Tetragonal HoCo4B4 from first principles

The starting structure is Materials Project mp-1188650.

Method
VASP relaxed the atoms and the lattice in PBE, with PBE PAW potentials (B, Co, Ho_3), a 520 eV cutoff, Gaussian smearing of 0.1 eV and 5×5×4 k-points along the computed cell's own vectors. The spins are collinear and spin–orbit coupling is left out, so no moment has an orbital part. An atom's moment is the part within a sphere round it, so the atoms' moments needn't add up to the cell's.

Computing times, on virtual CPUs of a shared server
Method | k-points | Work | Runs | Total CPU time
PBE (VASP) | 5×5×4 | 1 cell of 18 atoms, relaxed | 4 | 32 min
A total includes any relaxation, mostly from another method's geometry, and further runs for band edges, spin states, other properties or references, whose cells and meshes can differ.

The 4f electrons of Ho are frozen in the core, as in Ho³⁺, so no computed moment includes theirs. By Hund's rules the free ion has 10 μB, from spin and orbit together, and a crystal's field can lower that. The PBE formation energy is against the pure elements, each relaxed by the same method, and has no fitted corrections. In a test on known compounds, such values lay typically 0.05 eV per atom from measured enthalpies, and over 0.18 in one case of ten. It doesn't show whether the crystal is stable against other compounds.

Structure
The crystal is tetragonal, P42/nmc (No. 137, origin choice 1), with a = 4.997 Å, c = 6.960 Å. These and the sites are of the conventional cell, and the computed one has 18 atoms.

Element | Site | Position | Spin moment in PBE, without the 4f electrons of Ho (μB)
B | 8g | 0.3249, 0, 0.3404 | 0.00
Co | 8g | 0, 0.2461, 0.3640 | 0.00
Ho | 2a | 0, 0, 0 | 0.00

Results
Net spin moment of the 18-atom cell, without the 4f electrons of Ho: PBE gives 0.00 μB
Formation energy: PBE gives −0.514 eV/atom
Volume: PBE gives 9.65 Å³ per atom

In PBE the state given has no atom with a moment of 0.1 μB or more, and no gap or one of under 0.1 eV. Its spins started with sizes of 2.5 μB on Co. The crystal was first relaxed from a start with parallel spins, and two other patterns of signs were then tried at that geometry. Both ended with much the same moments as the first. An order that wasn't tried may lie lower. The relaxation kept the symmetry of the atoms and their starting spins. Any distortions of under 0.02 Å were then averaged out.